Relaxed structures: NiAl2O4

In NiAl2O4, one Ni atom in 4 was replaced by Mg or Mo. All runs used one cell of 28 atoms, in which the atoms and the lattice relaxed.

Mg substituting for Ni in NiAl2O4 (Fd-3m), 1 in 4, spin-polarized, relaxed in PBEsol:
{"group": "P-4m2", "cell": {"a": 5.718, "c": 8.064}, "sites": [["Al", "4j", 0, 0.2511, 0.374], ["Al", "4k", 0.249, 0.5, 0.1251], ["Mg", "1c", 0.5, 0.5, 0.5], ["Ni", "1a", 0, 0, 0], ["Ni", "2g", 0, 0.5, 0.7536], ["O", "4j", 0, 0.2231, 0.6117], ["O", "4j", 0, 0.2781, 0.137], ["O", "4k", 0.2222, 0.5, 0.3606], ["O", "4k", 0.2785, 0.5, 0.8884]]}

Mg substituting for Ni in NiAl2O4 (Fd-3m), 1 in 4, spin-polarized, relaxed in r2SCAN (doubtful: the cells may differ in a second way, such as a distortion that only some of them made, so their differences needn't come from the stated change):
{"group": "P-4m2", "cell": {"a": 5.758, "c": 7.954}, "sites": [["Al", "4j", 0, 0.2502, 0.3736], ["Al", "4k", 0.249, 0.5, 0.1242], ["Mg", "1c", 0.5, 0.5, 0.5], ["Ni", "1a", 0, 0, 0], ["Ni", "2g", 0, 0.5, 0.7475], ["O", "4j", 0, 0.2164, 0.6145], ["O", "4j", 0, 0.2818, 0.1348], ["O", "4k", 0.2201, 0.5, 0.3633], ["O", "4k", 0.2797, 0.5, 0.8865]]}

Mo substituting for Ni in NiAl2O4 (Fd-3m), 1 in 4, spin-polarized, relaxed in PBEsol:
{"group": "P-4m2", "cell": {"a": 5.776, "c": 8.059}, "sites": [["Al", "4j", 0, 0.2387, 0.3726], ["Al", "4k", 0.2477, 0.5, 0.1176], ["Mo", "1c", 0.5, 0.5, 0.5], ["Ni", "1a", 0, 0, 0], ["Ni", "2g", 0, 0.5, 0.7566], ["O", "4j", 0, 0.2219, 0.6093], ["O", "4j", 0, 0.2841, 0.1427], ["O", "4k", 0.2205, 0.5, 0.3659], ["O", "4k", 0.2862, 0.5, 0.885]]}
